Relaxed structures: LaNi2Si2

One point defect at a time was put into LaNi2Si2: Si-on-Ni antisite (4-fold site); La vacancy. The perfect cell has 30 atoms. Its lattice was held, and the atoms relaxed.

LaNi2Si2 (P4/nmm), relaxed in r2SCAN+rVV10:
{"group": "P4/nmm", "origin": 2, "cell": {"a": 4.06, "c": 9.668}, "sites": [["La", "2c", 0.25, 0.25, 0.748], ["Ni", "2a", 0.25, 0.75, 0], ["Ni", "2c", 0.25, 0.25, 0.3781], ["Si", "2b", 0.25, 0.75, 0.5], ["Si", "2c", 0.25, 0.25, 0.1219]]}

A neutral Si-on-Ni antisite (4-fold site) in LaNi2Si2 (P4/nmm), 30-atom cell, relaxed in r2SCAN:
{"group": "C222", "cell": {"a": 5.758, "b": 17.273, "c": 9.703}, "sites": [["La", "4k", 0.25, 0.25, 0.2523], ["La", "8l", 0.2489, 0.0832, 0.7465], ["Ni", "2b", 0, 0.5, 0], ["Ni", "4g", 0, 0.1661, 0], ["Ni", "4g", 0, 0.3334, 0], ["Ni", "4k", 0.25, 0.25, 0.6204], ["Ni", "8l", 0.2498, 0.0833, 0.3799], ["Si", "2a", 0, 0, 0], ["Si", "2c", 0, 0.5, 0.5], ["Si", "2d", 0, 0, 0.5], ["Si", "4h", 0, 0.1669, 0.5], ["Si", "4h", 0, 0.3332, 0.5], ["Si", "4k", 0.25, 0.25, 0.8786], ["Si", "8l", 0.2399, 0.4138, 0.1295]]}

A neutral Si-on-Ni antisite (4-fold site) in LaNi2Si2 (P4/nmm), 30-atom cell, relaxed in PBEsol:
{"group": "C222", "cell": {"a": 5.721, "b": 17.164, "c": 9.589}, "sites": [["La", "4k", 0.25, 0.25, 0.2518], ["La", "8l", 0.2482, 0.0831, 0.7471], ["Ni", "2b", 0, 0.5, 0], ["Ni", "4g", 0, 0.1658, 0], ["Ni", "4g", 0, 0.3331, 0], ["Ni", "4k", 0.25, 0.25, 0.622], ["Ni", "8l", 0.2499, 0.0834, 0.3793], ["Si", "2a", 0, 0, 0], ["Si", "2c", 0, 0.5, 0.5], ["Si", "2d", 0, 0, 0.5], ["Si", "4h", 0, 0.167, 0.5], ["Si", "4h", 0, 0.3331, 0.5], ["Si", "4k", 0.25, 0.25, 0.8764], ["Si", "8l", 0.2387, 0.4136, 0.1312]]}

A neutral Si-on-Ni antisite (4-fold site) in LaNi2Si2 (P4/nmm), 30-atom cell, relaxed in r2SCAN+rVV10:
{"group": "C222", "cell": {"a": 5.742, "b": 17.227, "c": 9.668}, "sites": [["La", "4k", 0.25, 0.25, 0.2521], ["La", "8l", 0.2488, 0.0832, 0.7466], ["Ni", "2b", 0, 0.5, 0], ["Ni", "4g", 0, 0.1661, 0], ["Ni", "4g", 0, 0.3334, 0], ["Ni", "4k", 0.25, 0.25, 0.6209], ["Ni", "8l", 0.2498, 0.0833, 0.3796], ["Si", "2a", 0, 0, 0], ["Si", "2c", 0, 0.5, 0.5], ["Si", "2d", 0, 0, 0.5], ["Si", "4h", 0, 0.1669, 0.5], ["Si", "4h", 0, 0.3332, 0.5], ["Si", "4k", 0.25, 0.25, 0.8781], ["Si", "8l", 0.2399, 0.4138, 0.1298]]}

A neutral La vacancy in LaNi2Si2 (P4/nmm), 30-atom cell, relaxed in r2SCAN:
{"group": "Cmm2", "cell": {"a": 5.758, "b": 17.273, "c": 9.703}, "sites": [["La", "2b", 0, 0.5, 0.7454], ["La", "4e", 0, 0.1686, 0.7461], ["La", "4e", 0, 0.3361, 0.2548], ["Ni", "2a", 0, 0, 0.6362], ["Ni", "2b", 0, 0.5, 0.3769], ["Ni", "4c", 0.25, 0.25, 0.0016], ["Ni", "4e", 0, 0.165, 0.3755], ["Ni", "4e", 0, 0.3364, 0.612], ["Ni", "8f", 0.2444, 0.0825, 0.0044], ["Si", "2a", 0, 0, 0.8815], ["Si", "2b", 0, 0.5, 0.1182], ["Si", "4c", 0.25, 0.25, 0.4959], ["Si", "4e", 0, 0.1679, 0.1242], ["Si", "4e", 0, 0.3341, 0.8854], ["Si", "8f", 0.2307, 0.0779, 0.4952]]}

A neutral La vacancy in LaNi2Si2 (P4/nmm), 30-atom cell, relaxed in PBEsol:
{"group": "Cmm2", "cell": {"a": 5.721, "b": 17.164, "c": 9.589}, "sites": [["La", "2b", 0, 0.5, 0.746], ["La", "4e", 0, 0.1679, 0.7468], ["La", "4e", 0, 0.335, 0.2535], ["Ni", "2a", 0, 0, 0.6341], ["Ni", "2b", 0, 0.5, 0.3738], ["Ni", "4c", 0.25, 0.25, 0.0008], ["Ni", "4e", 0, 0.1654, 0.3752], ["Ni", "4e", 0, 0.3357, 0.6181], ["Ni", "8f", 0.2461, 0.0826, 0.0038], ["Si", "2a", 0, 0, 0.8801], ["Si", "2b", 0, 0.5, 0.1218], ["Si", "4c", 0.25, 0.25, 0.4974], ["Si", "4e", 0, 0.1675, 0.1252], ["Si", "4e", 0, 0.3338, 0.8807], ["Si", "8f", 0.2366, 0.0791, 0.4954]]}

A neutral La vacancy in LaNi2Si2 (P4/nmm), 30-atom cell, relaxed in r2SCAN+rVV10:
{"group": "Cmm2", "cell": {"a": 5.742, "b": 17.227, "c": 9.668}, "sites": [["La", "2b", 0, 0.5, 0.7455], ["La", "4e", 0, 0.1684, 0.7464], ["La", "4e", 0, 0.3358, 0.2544], ["Ni", "2a", 0, 0, 0.6359], ["Ni", "2b", 0, 0.5, 0.3758], ["Ni", "4c", 0.25, 0.25, 0.0014], ["Ni", "4e", 0, 0.165, 0.3752], ["Ni", "4e", 0, 0.3364, 0.6135], ["Ni", "8f", 0.2448, 0.0823, 0.0045], ["Si", "2a", 0, 0, 0.8811], ["Si", "2b", 0, 0.5, 0.1198], ["Si", "4c", 0.25, 0.25, 0.4963], ["Si", "4e", 0, 0.1677, 0.1245], ["Si", "4e", 0, 0.3342, 0.8843], ["Si", "8f", 0.2317, 0.0781, 0.495]]}
